Relaxed structures: Pb3Ti2SnO9

A uniaxial stress strained Pb3Ti2SnO9 along [010]. Positive strain is tensile. Indices refer to the conventional cell of the ordered crystal (Pm). On the tetragonal axes of the simpler crystal in which Ti and Sn aren't told apart, [010] is of the type <100>. The atoms and the rest of the lattice relaxed, so that the only stress is the imposed one.

Pb3Ti2SnO9 (Pm), relaxed in PBE (VASP):
{"group": "Pm", "cell": {"a": 6.247, "b": 3.863, "c": 9.144, "beta": 96.21}, "sites": [["O", "1a", 0.1375, 0, 0.3179], ["O", "1a", 0.4915, 0, 0.995], ["O", "1a", 0.8277, 0, 0.6664], ["O", "1b", 0.1386, 0.5, 0.818], ["O", "1b", 0.3176, 0.5, 0.1533], ["O", "1b", 0.5027, 0.5, 0.5019], ["O", "1b", 0.6645, 0.5, 0.8324], ["O", "1b", 0.8011, 0.5, 0.1534], ["O", "1b", 0.9826, 0.5, 0.497], ["Pb", "1a", 0.1063, 0, 0.0421], ["Pb", "1a", 0.4507, 0, 0.7198], ["Pb", "1a", 0.7578, 0, 0.3928], ["Sn", "1b", 0.2342, 0.5, 0.3675], ["Ti", "1b", 0.5686, 0.5, 0.0314], ["Ti", "1b", 0.899, 0.5, 0.7014]]}

Pb3Ti2SnO9 (Pm), -1.6% uniaxial strain along [010], relaxed in PBE (VASP):
{"group": "Pm", "cell": {"a": 6.299, "b": 3.801, "c": 9.206, "beta": 95.9}, "sites": [["O", "1a", 0.133, 0, 0.3159], ["O", "1a", 0.489, 0, 0.9935], ["O", "1a", 0.8251, 0, 0.665], ["O", "1b", 0.1378, 0.5, 0.8177], ["O", "1b", 0.3208, 0.5, 0.155], ["O", "1b", 0.5004, 0.5, 0.5012], ["O", "1b", 0.6666, 0.5, 0.8332], ["O", "1b", 0.8002, 0.5, 0.1524], ["O", "1b", 0.9848, 0.5, 0.4984], ["Pb", "1a", 0.1072, 0, 0.0428], ["Pb", "1a", 0.4513, 0, 0.7202], ["Pb", "1a", 0.7587, 0, 0.3929], ["Sn", "1b", 0.2351, 0.5, 0.3681], ["Ti", "1b", 0.5698, 0.5, 0.0316], ["Ti", "1b", 0.9005, 0.5, 0.7022]]}

Pb3Ti2SnO9 (Pm), -0.8% uniaxial strain along [010], relaxed in PBE (VASP):
{"group": "Pm", "cell": {"a": 6.273, "b": 3.832, "c": 9.175, "beta": 96.04}, "sites": [["O", "1a", 0.1353, 0, 0.3169], ["O", "1a", 0.4903, 0, 0.9943], ["O", "1a", 0.8264, 0, 0.6658], ["O", "1b", 0.1382, 0.5, 0.8178], ["O", "1b", 0.3191, 0.5, 0.1541], ["O", "1b", 0.5016, 0.5, 0.5016], ["O", "1b", 0.6655, 0.5, 0.8328], ["O", "1b", 0.8005, 0.5, 0.1529], ["O", "1b", 0.9837, 0.5, 0.4977], ["Pb", "1a", 0.1067, 0, 0.0425], ["Pb", "1a", 0.451, 0, 0.72], ["Pb", "1a", 0.7583, 0, 0.3928], ["Sn", "1b", 0.2347, 0.5, 0.3678], ["Ti", "1b", 0.5691, 0.5, 0.0315], ["Ti", "1b", 0.8998, 0.5, 0.7018]]}

Pb3Ti2SnO9 (Pm), +0.8% uniaxial strain along [010], relaxed in PBE (VASP):
{"group": "Pm", "cell": {"a": 6.219, "b": 3.894, "c": 9.114, "beta": 96.41}, "sites": [["O", "1a", 0.1396, 0, 0.3187], ["O", "1a", 0.4927, 0, 0.9957], ["O", "1a", 0.8288, 0, 0.667], ["O", "1b", 0.1391, 0.5, 0.8181], ["O", "1b", 0.3163, 0.5, 0.1525], ["O", "1b", 0.5038, 0.5, 0.5024], ["O", "1b", 0.6636, 0.5, 0.8321], ["O", "1b", 0.8019, 0.5, 0.154], ["O", "1b", 0.9815, 0.5, 0.4964], ["Pb", "1a", 0.1059, 0, 0.0418], ["Pb", "1a", 0.4502, 0, 0.7196], ["Pb", "1a", 0.7573, 0, 0.3927], ["Sn", "1b", 0.2336, 0.5, 0.3671], ["Ti", "1b", 0.5681, 0.5, 0.0312], ["Ti", "1b", 0.8981, 0.5, 0.701]]}

Pb3Ti2SnO9 (Pm), +1.6% uniaxial strain along [010], relaxed in PBE (VASP):
{"group": "Pm", "cell": {"a": 6.191, "b": 3.925, "c": 9.087, "beta": 96.62}, "sites": [["O", "1a", 0.1417, 0, 0.3195], ["O", "1a", 0.4938, 0, 0.9962], ["O", "1a", 0.8297, 0, 0.6676], ["O", "1b", 0.1395, 0.5, 0.8182], ["O", "1b", 0.315, 0.5, 0.1518], ["O", "1b", 0.505, 0.5, 0.5027], ["O", "1b", 0.6626, 0.5, 0.8319], ["O", "1b", 0.8028, 0.5, 0.1545], ["O", "1b", 0.9806, 0.5, 0.4958], ["Pb", "1a", 0.1054, 0, 0.0415], ["Pb", "1a", 0.4496, 0, 0.7195], ["Pb", "1a", 0.7567, 0, 0.3927], ["Sn", "1b", 0.2331, 0.5, 0.3667], ["Ti", "1b", 0.5677, 0.5, 0.0311], ["Ti", "1b", 0.8972, 0.5, 0.7005]]}

Pb3Ti2SnO9 (Pm), +1.6% uniaxial strain along [010], other dimensions held, relaxed in PBE (VASP):
{"group": "Pm", "cell": {"a": 6.247, "b": 3.925, "c": 9.144, "beta": 96.21}, "sites": [["O", "1a", 0.1423, 0, 0.3197], ["O", "1a", 0.4919, 0, 0.9954], ["O", "1a", 0.8285, 0, 0.6669], ["O", "1b", 0.1356, 0.5, 0.8175], ["O", "1b", 0.3149, 0.5, 0.1523], ["O", "1b", 0.5043, 0.5, 0.5011], ["O", "1b", 0.6619, 0.5, 0.8314], ["O", "1b", 0.7986, 0.5, 0.1524], ["O", "1b", 0.9821, 0.5, 0.4963], ["Pb", "1a", 0.1085, 0, 0.0435], ["Pb", "1a", 0.4527, 0, 0.7205], ["Pb", "1a", 0.7598, 0, 0.3944], ["Sn", "1b", 0.2348, 0.5, 0.3675], ["Ti", "1b", 0.5669, 0.5, 0.0307], ["Ti", "1b", 0.8974, 0.5, 0.7007]]}
